Relaxed structures: Sn2GeSi5

One point defect at a time was put into Sn2GeSi5: Sn vacancy; Si-on-Sn antisite; Ge-on-Sn antisite. The perfect cell has 32 atoms. Its lattice was held, and the atoms relaxed.

A neutral Sn vacancy in Sn2GeSi5 (Cmm2), 32-atom cell, relaxed in r2SCAN (VASP):
31
Lattice="-8.0882 0 -5.7811 8.0882 0 -5.7811 0 -8.11 5.7811" pbc="T T T"
Si -0.046 -2.042 -10.019
Sn 2.001 -4.054 -7.237
Sn -2.042 0 -7.24
Sn 2.46 0 -7.227
Si -4.243 0 -5.766
Ge 0.207 0 -5.781
Ge -4.011 -4.11 -5.628
Si -0.029 -4.112 -5.624
Ge 4.077 -4 -5.628
Si 4.595 0 -5.502
Ge 7.477 0 -5.537
Si -4.035 -1.952 -4.407
Si -0.006 -1.997 -4.412
Si -3.996 -6.105 -4.227
Si -0.046 -6.068 -4.238
Si 4.092 -2.005 -4.227
Si -2.011 -1.431 -3.157
Si 2.082 -6.108 -3.042
Si -6.006 -2.002 -3.042
Si 1.963 -2.005 -3.041
Si -2.019 -5.884 -2.898
Si 6.07 -2.226 -2.898
Sn 6.089 -4.478 -1.484
Sn 2.001 -4.056 -1.456
Sn -2 -3.632 -1.484
Sn 1.628 0 -1.444
Si -0.029 -3.998 0.157
Si -4.035 -6.158 1.375
Si -0.006 -6.113 1.369
Si -2.011 -6.679 2.625
Si 1.963 -6.105 2.74

A neutral Sn vacancy in Sn2GeSi5 (Cmm2), 32-atom cell, relaxed in PBEsol (GPAW):
31
Lattice="-8.0769 0 -5.7658 8.0769 0 -5.7658 0 -8.1035 5.7658" pbc="T T T"
Si -0.047 -2.035 -9.991
Sn 1.998 -4.051 -7.216
Sn -2.042 0 -7.222
Sn 2.489 0 -7.207
Si -4.251 0 -5.759
Ge 0.22 0 -5.778
Ge -3.999 -4.109 -5.615
Si -0.034 -4.112 -5.609
Ge 4.078 -3.994 -5.615
Si 4.623 0 -5.497
Ge 7.427 0 -5.533
Si -0.015 -1.995 -4.4
Si -4.021 -1.946 -4.394
Si -3.99 -6.108 -4.214
Si -0.047 -6.068 -4.225
Si 4.087 -1.995 -4.214
Si -2.007 -1.387 -3.137
Si 2.083 -6.105 -3.034
Si -5.994 -1.998 -3.034
Si 1.955 -2.001 -3.032
Si -2.016 -5.866 -2.882
Si 6.061 -2.238 -2.882
Sn 6.082 -4.507 -1.488
Sn 1.998 -4.053 -1.45
Sn -1.995 -3.596 -1.488
Sn 1.595 0 -1.436
Si -0.034 -3.991 0.157
Si -4.021 -6.158 1.372
Si -0.015 -6.108 1.366
Si -2.007 -6.717 2.629
Si 1.955 -6.103 2.733

A neutral Si-on-Sn antisite in Sn2GeSi5 (Cmm2), 32-atom cell, relaxed in r2SCAN (VASP):
32
Lattice="-8.0882 0 -5.7811 8.0882 0 -5.7811 0 -8.11 5.7811" pbc="T T T"
Sn -2.043 0 -7.241
Sn 2.071 0 -7.245
Si 4.175 0 -5.752
Ge 7.959 0 -5.754
Ge 4.057 -4.077 -5.625
Ge -4.031 -4.033 -5.625
Si -0.014 -4.034 -5.619
Si -4.06 0 -5.629
Ge 0.018 0 -5.639
Si -0.026 -6.075 -4.359
Si 4.072 -1.996 -4.362
Si 4.055 -6.13 -4.285
Si -4.033 -1.98 -4.285
Si -0.013 -2.018 -4.284
Si -2.022 -6.066 -3.037
Si 2.002 -6.094 -3.047
Si -6.086 -2.016 -3.047
Si 2.042 -2.015 -3.047
Si 6.066 -2.044 -3.037
Si -2.024 -1.894 -2.918
Sn -6.087 -4.056 -1.459
Sn 2.001 -4.054 -1.459
Sn 6.087 -4.084 -1.46
Sn -2.001 -4.026 -1.46
Si -2.044 0 -1.461
Sn 2.017 0 -1.461
Si -0.014 -4.076 0.162
Si 4.072 -6.114 1.419
Si -0.026 -2.035 1.422
Si -0.013 -6.092 1.497
Si 2.042 -6.095 2.734
Si -2.024 -6.216 2.864

A neutral Si-on-Sn antisite in Sn2GeSi5 (Cmm2), 32-atom cell, relaxed in PBEsol (GPAW):
32
Lattice="-8.0769 0 -5.7658 8.0769 0 -5.7658 0 -8.1035 5.7658" pbc="T T T"
Sn -2.04 0 -7.222
Sn 2.069 0 -7.226
Si 4.169 0 -5.735
Ge 7.949 0 -5.737
Ge 4.05 -4.074 -5.612
Ge -4.026 -4.03 -5.612
Si -0.014 -4.031 -5.605
Si -4.055 0 -5.615
Ge 0.018 0 -5.626
Si 4.066 -1.991 -4.351
Si -0.024 -6.069 -4.347
Si 4.051 -6.126 -4.272
Si -4.026 -1.978 -4.272
Si -0.014 -2.02 -4.272
Si -2.019 -6.061 -3.027
Si 2 -6.088 -3.037
Si -6.077 -2.016 -3.037
Si 2.04 -2.013 -3.038
Si 6.058 -2.042 -3.027
Si -2.021 -1.893 -2.911
Sn -6.079 -4.053 -1.455
Sn 1.998 -4.051 -1.455
Sn 6.079 -4.082 -1.458
Sn -1.998 -4.022 -1.458
Si -2.043 0 -1.458
Sn 2.014 0 -1.456
Si -0.014 -4.072 0.161
Si 4.066 -6.113 1.415
Si -0.024 -2.034 1.418
Si -0.014 -6.084 1.494
Si 2.04 -6.09 2.728
Si -2.021 -6.21 2.855

A neutral Ge-on-Sn antisite in Sn2GeSi5 (Cmm2), 32-atom cell, relaxed in r2SCAN (VASP):
32
Lattice="-8.0882 0 -5.7811 8.0882 0 -5.7811 0 -8.11 5.7811" pbc="T T T"
Sn -2.042 0 -7.241
Sn 2.063 0 -7.245
Si 4.144 0 -5.728
Ge 7.991 0 -5.729
Ge 4.055 -4.073 -5.628
Ge -4.034 -4.037 -5.628
Si -0.011 -4.038 -5.623
Si -4.056 0 -5.631
Ge 0.014 0 -5.638
Si -0.021 -6.072 -4.352
Si 4.066 -1.998 -4.355
Si 4.053 -6.124 -4.292
Si -4.035 -1.986 -4.292
Si -0.011 -2.024 -4.292
Si -2.022 -6.07 -3.036
Si 2.006 -6.091 -3.043
Si -6.082 -2.019 -3.043
Si 2.038 -2.017 -3.045
Si 6.066 -2.04 -3.036
Si -2.024 -1.926 -2.942
Sn -6.087 -4.056 -1.459
Sn 2.002 -4.054 -1.459
Sn 6.087 -4.077 -1.459
Sn -2.002 -4.033 -1.459
Ge -2.045 0 -1.462
Sn 2.024 0 -1.462
Si -0.011 -4.072 0.159
Si 4.066 -6.112 1.426
Si -0.021 -2.038 1.43
Si -0.011 -6.086 1.489
Si 2.038 -6.093 2.737
Si -2.024 -6.184 2.839

A neutral Ge-on-Sn antisite in Sn2GeSi5 (Cmm2), 32-atom cell, relaxed in PBEsol (GPAW):
32
Lattice="-8.0769 0 -5.7658 8.0769 0 -5.7658 0 -8.1035 5.7658" pbc="T T T"
Sn -2.04 0 -7.223
Sn 2.061 0 -7.226
Si 4.135 0 -5.709
Ge 7.982 0 -5.712
Ge 4.048 -4.069 -5.615
Ge -4.029 -4.035 -5.615
Si -0.011 -4.036 -5.608
Si -4.05 0 -5.616
Ge 0.013 0 -5.625
Si -0.019 -6.066 -4.339
Si 4.049 -6.12 -4.281
Si -4.028 -1.983 -4.281
Si -0.011 -2.026 -4.28
Si 4.06 -1.993 -4.342
Si -2.019 -6.065 -3.026
Si 2.004 -6.086 -3.034
Si -6.073 -2.018 -3.034
Si 2.035 -2.016 -3.035
Si 6.058 -2.038 -3.026
Si -2.02 -1.927 -2.936
Sn -6.079 -4.053 -1.456
Sn 1.998 -4.051 -1.456
Sn 6.078 -4.074 -1.457
Sn -1.999 -4.03 -1.457
Ge -2.043 0 -1.458
Sn 2.021 0 -1.457
Si -0.011 -4.068 0.157
Si 4.06 -6.11 1.424
Si -0.019 -2.037 1.427
Si -0.011 -6.077 1.486
Si 2.035 -6.087 2.731
Si -2.02 -6.176 2.829
